Relaxed structures: MgC2

The outermost plane of C on both faces of a (110) film of MgC2 was replaced by Si or Ge. The film has 30 atoms in its cell. They relaxed, at the in-plane lattice that an earlier step gave it.

A (110) film of MgC2, about 14 Å thick, relaxed in PBEsol:
30
Lattice="4.9091 0 0 0 5.5457 0 0 0 25.3501" pbc="T T F"
C 0 0 6.497
C 2.455 2.145 7.08
Mg 0 2.773 7.139
C 2.455 3.4 7.08
Mg 2.455 0 7.294
C 0 0 7.758
C 0 2.773 9.274
Mg 2.455 2.773 9.809
Mg 0 0 9.9
C 2.455 0.626 9.881
C 2.455 4.919 9.881
C 0 2.773 10.527
C 0 0 12.049
Mg 2.455 0 12.675
C 2.455 2.147 12.675
Mg 0 2.773 12.675
C 2.455 3.399 12.675
C 0 0 13.301
C 0 2.773 14.823
Mg 0 0 15.45
C 2.455 0.626 15.469
Mg 2.455 2.773 15.541
C 2.455 4.919 15.469
C 0 2.773 16.076
C 0 0 17.592
Mg 2.455 0 18.056
Mg 0 2.773 18.211
C 2.455 2.145 18.27
C 2.455 3.4 18.27
C 0 0 18.854

A (110) film of MgC2, about 14 Å thick, relaxed in r2SCAN:
30
Lattice="4.9091 0 0 0 5.5457 0 0 0 25.3501" pbc="T T F"
C 0 0 6.478
C 2.455 2.15 7.03
C 2.455 3.396 7.03
Mg 0 2.773 7.123
Mg 2.455 0 7.242
C 0 0 7.731
C 0 2.773 9.269
Mg 2.455 2.773 9.8
Mg 0 0 9.886
C 2.455 0.622 9.861
C 2.455 4.924 9.861
C 0 2.773 10.513
C 0 0 12.052
Mg 2.455 0 12.675
C 2.455 2.151 12.675
Mg 0 2.773 12.675
C 2.455 3.395 12.675
C 0 0 13.298
C 0 2.773 14.837
Mg 0 0 15.464
C 2.455 0.622 15.49
C 2.455 4.924 15.49
Mg 2.455 2.773 15.55
C 0 2.773 16.081
C 0 0 17.619
Mg 2.455 0 18.108
Mg 0 2.773 18.227
C 2.455 2.15 18.32
C 2.455 3.396 18.32
C 0 0 18.872

A (110) film of MgC2, about 14 Å thick, with Si for the outermost C, relaxed in PBEsol:
30
Lattice="4.9091 0 0 0 5.5457 0 0 0 25.3625" pbc="T T F"
Si 0 0 5.848
C 2.455 2.144 7.224
Mg 0 2.773 7.235
C 2.455 3.402 7.224
C 0 0 7.552
Mg 2.455 0 7.575
C 0 2.773 9.328
Mg 0 0 9.822
Mg 2.455 2.773 9.883
C 2.455 0.626 9.959
C 2.455 4.919 9.959
C 0 2.773 10.578
C 0 0 12.052
Mg 2.455 0 12.681
C 2.455 2.147 12.681
Mg 0 2.773 12.681
C 2.455 3.399 12.681
C 0 0 13.311
C 0 2.773 14.785
C 2.455 0.626 15.404
C 2.455 4.919 15.404
Mg 0 0 15.541
Mg 2.455 2.773 15.479
C 0 2.773 16.034
C 0 0 17.81
Mg 2.455 0 17.787
C 2.455 2.144 18.139
Mg 0 2.773 18.127
C 2.455 3.402 18.139
Si 0 0 19.514

A (110) film of MgC2, about 14 Å thick, with Si for the outermost C, relaxed in r2SCAN:
30
Lattice="4.9091 0 0 0 5.5457 0 0 0 25.3625" pbc="T T F"
Si 0 0 5.811
C 2.455 2.148 7.202
Mg 0 2.773 7.222
C 2.455 3.397 7.202
C 0 0 7.506
Mg 2.455 0 7.538
C 0 2.773 9.324
Mg 0 0 9.805
C 2.455 0.622 9.931
Mg 2.455 2.773 9.854
C 2.455 4.924 9.931
C 0 2.773 10.565
C 0 0 12.056
Mg 2.455 0 12.681
C 2.455 2.151 12.681
Mg 0 2.773 12.681
C 2.455 3.395 12.681
C 0 0 13.307
C 0 2.773 14.798
C 2.455 0.622 15.432
C 2.455 4.924 15.432
Mg 2.455 2.773 15.509
Mg 0 0 15.558
C 0 2.773 16.039
Mg 2.455 0 17.824
C 0 0 17.857
Mg 0 2.773 18.141
C 2.455 2.148 18.16
C 2.455 3.397 18.16
Si 0 0 19.552

A (110) film of MgC2, about 14 Å thick, with Ge for the outermost C, relaxed in PBEsol:
30
Lattice="4.9091 0 0 0 5.5457 0 0 0 25.3625" pbc="T T F"
Ge 0 0 5.744
C 2.455 2.144 7.23
Mg 0 2.773 7.242
C 2.455 3.402 7.23
C 0 0 7.529
Mg 2.455 0 7.577
C 0 2.773 9.332
Mg 0 0 9.816
Mg 2.455 2.773 9.882
C 2.455 0.626 9.959
C 2.455 4.919 9.959
C 0 2.773 10.581
C 0 0 12.052
Mg 2.455 0 12.681
C 2.455 2.147 12.681
Mg 0 2.773 12.681
C 2.455 3.399 12.681
C 0 0 13.311
C 0 2.773 14.782
C 2.455 0.626 15.404
C 2.455 4.919 15.404
Mg 0 0 15.546
Mg 2.455 2.773 15.48
C 0 2.773 16.031
C 0 0 17.833
Mg 2.455 0 17.785
C 2.455 2.144 18.133
Mg 0 2.773 18.121
C 2.455 3.402 18.133
Ge 0 0 19.619

A (110) film of MgC2, about 14 Å thick, with Ge for the outermost C, relaxed in r2SCAN:
30
Lattice="4.9091 0 0 0 5.5457 0 0 0 25.3625" pbc="T T F"
Ge 0 0 5.712
C 2.455 2.148 7.203
Mg 0 2.773 7.226
C 2.455 3.398 7.203
C 0 0 7.488
Mg 2.455 0 7.539
C 0 2.773 9.326
Mg 0 0 9.801
C 2.455 0.622 9.93
Mg 2.455 2.773 9.852
C 2.455 4.924 9.93
C 0 2.773 10.567
C 0 0 12.056
Mg 2.455 0 12.681
C 2.455 2.151 12.681
Mg 0 2.773 12.681
C 2.455 3.395 12.681
C 0 0 13.307
C 0 2.773 14.796
C 2.455 0.622 15.433
C 2.455 4.924 15.433
Mg 2.455 2.773 15.511
Mg 0 0 15.562
C 0 2.773 16.037
Mg 2.455 0 17.823
C 0 0 17.875
Mg 0 2.773 18.136
C 2.455 2.148 18.159
C 2.455 3.398 18.159
Ge 0 0 19.651
